Relaxed structures: SnGe

One point defect at a time was put into SnGe: Ge vacancy (next to 1 Ge and 3 Sn); Ge vacancy (next to 2 Ge and 2 Sn); Li interstitial. The perfect cell has 36 atoms. Its lattice was held, and the atoms relaxed.

A neutral Ge vacancy (next to 1 Ge and 3 Sn) in SnGe (Cm), 36-atom cell, relaxed in r2SCAN:
35
Lattice="-7.2036 -6.4833 0.0161 7.2036 -6.4833 -0.0161 -5.2638 0 11.0965" pbc="T T T"
Sn -0.667 -10.627 1.299
Sn -0.667 -6.661 1.299
Sn -0.933 -2.161 1.445
Ge 3.593 -8.644 1.636
Ge -3.347 -6.53 1.845
Ge 3.856 -4.276 1.829
Ge 3.331 -6.485 3.046
Ge -3.916 -8.644 3.116
Ge -3.873 -4.321 3.062
Sn -6.506 -8.644 3.814
Sn 0.743 -6.473 3.768
Sn -6.461 -4.333 3.784
Ge 0.077 -8.644 5.191
Ge -7.163 -6.478 5.211
Ge 0.041 -4.327 5.195
Sn -2.611 -8.644 5.44
Sn 4.605 -6.497 5.39
Sn -2.598 -4.309 5.406
Sn -3.452 -10.834 7.013
Sn -3.452 -6.455 7.013
Sn -3.426 -2.161 7.004
Ge 1.129 -8.644 7.433
Ge -6.093 -6.477 7.442
Ge 1.111 -4.328 7.426
Ge 0.55 -6.525 8.7
Ge -6.654 -4.281 8.716
Ge -6.393 -8.644 8.77
Sn -9.02 -8.644 9.38
Sn -2.092 -10.651 9.512
Sn -2.092 -6.637 9.512
Ge -2.586 -4.316 10.746
Sn -4.38 -8.644 10.754
Ge -9.789 -6.49 10.762
Sn 1.961 -6.499 10.968
Sn -5.243 -4.306 10.984

A neutral Ge vacancy (next to 1 Ge and 3 Sn) in SnGe (Cm), 36-atom cell, relaxed in PBEsol:
35
Lattice="-7.1867 -6.461 0.0176 7.1867 -6.461 -0.0176 -5.2538 0 11.0779" pbc="T T T"
Sn -0.717 -10.602 1.307
Sn -0.717 -6.627 1.307
Sn -0.919 -2.154 1.437
Ge 3.569 -8.615 1.464
Ge -3.373 -6.496 1.847
Ge 3.813 -4.273 1.83
Ge 3.328 -6.494 2.991
Ge -3.858 -4.275 3.008
Ge -3.916 -8.615 3.116
Sn 0.746 -6.457 3.741
Sn -6.5 -8.615 3.809
Sn -6.44 -4.311 3.758
Ge 0.068 -8.615 5.174
Ge -7.133 -6.445 5.206
Ge 0.053 -4.323 5.188
Sn -2.608 -8.615 5.44
Sn 4.592 -6.45 5.355
Sn -2.595 -4.318 5.372
Sn -3.419 -2.154 6.976
Sn -3.404 -10.792 7.086
Sn -3.404 -6.437 7.086
Ge 1.128 -8.615 7.416
Ge -6.064 -6.455 7.443
Ge 1.123 -4.314 7.426
Ge -6.414 -8.615 8.749
Ge 0.558 -6.495 8.677
Ge -6.629 -4.274 8.694
Sn -9.031 -8.615 9.365
Sn -2.037 -10.441 9.611
Sn -2.037 -6.789 9.611
Ge -9.741 -6.41 10.713
Ge -2.555 -4.359 10.695
Sn -4.509 -8.615 10.764
Sn 1.98 -6.47 10.935
Sn -5.207 -4.298 10.952

A neutral Ge vacancy (next to 2 Ge and 2 Sn) in SnGe (Cm), 36-atom cell, relaxed in r2SCAN:
35
Lattice="-7.2036 -6.4833 0.0161 7.2036 -6.4833 -0.0161 -5.2638 0 11.0965" pbc="T T T"
Sn -0.736 -10.776 1.51
Sn -0.716 -6.483 1.484
Sn -0.736 -2.19 1.51
Ge -3.365 -10.741 1.947
Ge -3.365 -2.225 1.947
Ge -3.338 -6.483 1.967
Ge -3.876 -8.622 3.196
Ge -3.876 -4.345 3.196
Sn 3.572 -6.483 3.562
Sn 0.715 -6.483 3.928
Sn -6.472 -8.566 3.954
Sn -6.472 -4.401 3.954
Ge 0.072 -8.674 5.282
Ge -7.49 -6.483 5.336
Ge 0.072 -4.292 5.282
Sn -2.581 -8.835 5.519
Sn -2.581 -4.132 5.519
Sn -3.316 -11.359 6.855
Sn -3.316 -1.607 6.855
Sn -3.381 -6.483 6.991
Ge 1.268 -8.606 7.444
Ge -6.029 -6.483 7.373
Ge 1.268 -4.361 7.444
Ge -6.451 -8.635 8.681
Ge 0.686 -6.483 8.706
Ge -6.451 -4.332 8.681
Sn -9.064 -8.612 9.343
Sn -9.064 -4.354 9.343
Sn -1.88 -6.483 9.41
Ge -2.511 -8.667 10.779
Ge -9.693 -6.483 10.835
Ge -2.511 -4.3 10.779
Sn -5.152 -8.649 10.995
Sn -12.376 -6.483 11.041
Sn -5.152 -4.318 10.995

A neutral Ge vacancy (next to 2 Ge and 2 Sn) in SnGe (Cm), 36-atom cell, relaxed in PBEsol:
35
Lattice="-7.1867 -6.461 0.0176 7.1867 -6.461 -0.0176 -5.2538 0 11.0779" pbc="T T T"
Sn -0.745 -10.725 1.529
Sn -0.711 -6.461 1.507
Sn -0.745 -2.197 1.529
Ge -3.374 -10.712 1.978
Ge -3.338 -6.461 1.956
Ge -3.374 -2.21 1.978
Ge -3.886 -8.579 3.204
Ge -3.886 -4.343 3.204
Sn 3.669 -6.461 3.667
Sn 0.779 -6.461 3.913
Sn -6.481 -8.504 3.98
Sn -6.481 -4.418 3.98
Ge 0.08 -8.636 5.268
Ge 0.08 -4.286 5.268
Ge -7.652 -6.461 5.351
Sn -2.572 -8.776 5.515
Sn -2.572 -4.146 5.515
Sn -3.27 -11.332 6.776
Sn -3.27 -1.59 6.776
Sn -3.402 -6.461 6.993
Ge -6.06 -6.461 7.327
Ge 1.298 -8.579 7.419
Ge 1.298 -4.343 7.419
Ge -6.438 -8.608 8.645
Ge -6.438 -4.314 8.645
Ge 0.704 -6.461 8.673
Sn -9.052 -8.592 9.298
Sn -9.052 -4.33 9.298
Sn -1.867 -6.461 9.387
Ge -2.496 -8.638 10.772
Ge -9.674 -6.461 10.796
Ge -2.496 -4.284 10.772
Sn -5.138 -8.611 10.958
Sn -12.353 -6.461 11.024
Sn -5.138 -4.311 10.958

A neutral Li interstitial in SnGe (Cm), 36-atom cell, relaxed in r2SCAN:
37
Lattice="-7.2036 -6.4833 0.0161 7.2036 -6.4833 -0.0161 -5.2638 0 11.0965" pbc="T T T"
Sn -0.749 -10.842 1.433
Sn -0.744 -6.542 1.422
Sn -0.749 -2.241 1.433
Ge -3.35 -6.542 1.898
Ge 3.846 -4.381 1.881
Ge -3.358 -2.219 1.897
Ge -3.847 -8.7 3.119
Ge 3.368 -6.542 3.107
Ge -3.847 -4.383 3.119
Sn -6.411 -8.67 3.82
Sn 0.805 -6.542 3.788
Sn -6.411 -4.413 3.82
Ge 0.138 -8.738 5.195
Ge -7.098 -6.542 5.243
Ge 0.138 -4.345 5.195
Sn -2.549 -8.717 5.433
Sn -2.549 -4.366 5.433
Sn -2.541 -0.058 5.433
Li -0.626 -6.542 6.496
Sn -3.358 -10.874 6.996
Sn -3.427 -6.542 7.002
Sn -3.358 -2.21 6.996
Ge 1.233 -4.369 7.439
Ge -6.031 -6.542 7.463
Ge -5.97 -2.231 7.455
Ge -6.495 -8.705 8.682
Ge 0.763 -6.542 8.728
Ge -6.495 -4.378 8.682
Sn -9.051 -8.703 9.402
Sn -1.846 -6.542 9.402
Sn -9.051 -4.38 9.402
Ge -2.517 -8.71 10.772
Ge -9.704 -6.542 10.787
Ge -2.517 -4.374 10.772
Sn -5.164 -8.697 10.975
Sn -5.164 -4.386 10.975
Sn -12.342 -6.542 11.061

A neutral Li interstitial in SnGe (Cm), 36-atom cell, relaxed in PBEsol:
37
Lattice="-7.1867 -6.461 0.0176 7.1867 -6.461 -0.0176 -5.2538 0 11.0779" pbc="T T T"
Sn -0.751 -10.8 1.432
Sn -0.743 -6.519 1.424
Sn -0.751 -2.238 1.432
Ge -3.343 -6.519 1.898
Ge 3.834 -4.367 1.879
Ge -3.353 -2.211 1.896
Ge -3.834 -8.671 3.116
Ge 3.359 -6.519 3.102
Ge -3.834 -4.368 3.116
Sn -6.393 -8.636 3.808
Sn 0.8 -6.519 3.784
Sn -6.393 -4.403 3.808
Ge 0.137 -8.713 5.183
Ge -7.085 -6.519 5.235
Ge 0.137 -4.326 5.183
Sn -2.541 -8.686 5.425
Sn -2.541 -4.353 5.425
Sn -2.536 -0.058 5.422
Li -0.637 -6.519 6.483
Sn -3.354 -10.836 6.987
Sn -3.427 -6.519 6.994
Sn -3.354 -2.202 6.987
Ge 1.226 -4.359 7.425
Ge -5.961 -2.219 7.443
Ge -6.026 -6.519 7.455
Ge -6.482 -8.679 8.668
Ge 0.766 -6.519 8.717
Ge -6.482 -4.359 8.668
Sn -9.031 -8.674 9.384
Sn -1.839 -6.519 9.378
Sn -9.031 -4.365 9.384
Ge -2.513 -8.678 10.751
Ge -9.681 -6.519 10.769
Ge -2.513 -4.36 10.751
Sn -5.152 -8.665 10.953
Sn -5.152 -4.373 10.953
Sn -12.311 -6.519 11.051
